Relaxed structures: SnSi2O6

In SnSi2O6, every Si atom was replaced by C or Ge. Each began in the structure of SnSi2O6, and the atoms and the lattice relaxed within its symmetry.

SnC2O6 (C222), unstable to distortion according to a learned potential, relaxed in LDA (Quantum ESPRESSO):
{"group": "C222", "cell": {"a": 4.128, "b": 8.475, "c": 5.134}, "sites": [["C", "4k", 0.25, 0.25, 0.8446], ["O", "4g", 0, 0.3113, 0], ["O", "8l", 0.1661, 0.1226, 0.7004], ["Sn", "2c", 0, 0.5, 0.5]]}

SnGe2O6 (C222), held on the lattice of SnSi2O6, relaxed in LDA (Quantum ESPRESSO):
{"group": "C222", "cell": {"a": 5.173, "b": 9.44, "c": 5.83}, "sites": [["Ge", "4k", 0.25, 0.25, 0.8267], ["O", "4g", 0, 0.2083, 0], ["O", "8l", 0.2434, 0.0991, 0.6663], ["Sn", "2c", 0, 0.5, 0.5]]}
